Computed properties of La3NiN3 (P4/mmm)

La3NiN3 was built from La3CuN3 (P4/mmm) by replacing Cu by Ni.

We optimised the atoms and lattice with plane-wave r2SCAN in our DFT code, keeping the symmetry. For comparison we relaxed it with the hybrid HSE06 (our DFT code), PBEsol (our DFT code) and the machine-learned potential MACE-MPA-0.

Computing times, on virtual CPUs of a shared AMD EPYC server
Method | k-points | One run
r2SCAN (our DFT code) | 11×11×5 | 56 s on 1 CPU
PBEsol (our DFT code) | 11×11×5 | 32 s on 1 CPU
rSCAN (VASP) | 11×11×5 | not given
HSE06 (our DFT code) | 9×9×4 | 59 s on 4 CPUs
MACE-MPA-0 | n/a | under 1 s on 1 CPU
One run is the wall time to compute the 7-atom cell from scratch, at fixed geometry with those k-points, plus any analysis of its bands, orbitals and charges, which differs between methods.

The properties listed below are for a state with no moment on Ni. HSE06 tends to make a metal's bands too wide and its moments too large, so a GGA is often nearer to measurement. The density of states is a broadened average over interpolated bands, and can be 20% or more from the value at the Fermi level itself.

The crystal is tetragonal (P4/mmm). Its primitive cell in POSCAR format:
La3NiN3
1.0
3.7519 0 0
0 3.7519 0
0 0 8.7295
N Ni La
3 1 3
Direct
0.5 0.5 0
0 0 0.2872
0 0 0.7128
0 0 0.5
0 0 0
0.5 0.5 0.2922
0.5 0.5 0.7078

At 0 K, PBEsol finds no imaginary vibration at the zone centre, though HSE06 finds it unstable, with imaginary vibration at the zone centre (down to 78i cm⁻¹).

Property | Method and value
Formation energy (eV/atom) | r2SCAN gives −1.324, HSE06 gives −1.212, PBEsol gives −1.232, MACE-MPA-0 gives −1.186
Volume per atom (Å³) | r2SCAN gives 17.55, HSE06 gives 17.44, PBEsol gives 17.04, MACE-MPA-0 gives 17.54
Bulk modulus (GPa) | r2SCAN gives 126, HSE06 gives 127, PBEsol gives 129, MACE-MPA-0 gives 108
Density of states at E_F (states/eV per atom) | r2SCAN gives 0.36, HSE06 gives 0.11, PBEsol gives 0.37
Shear modulus (GPa) | r2SCAN gives 56, HSE06 gives 59, PBEsol gives 57, MACE-MPA-0 gives 40
Debye temperature from elasticity (K) | r2SCAN gives 362, HSE06 gives 372, PBEsol gives 364, MACE-MPA-0 gives 307

It has no band gap in r2SCAN, and the states at the Fermi level are mainly Ni d, N p and La d. It has none in HSE06 either. LDA in the program GPAW has no result, as it didn't converge within the allowed steps.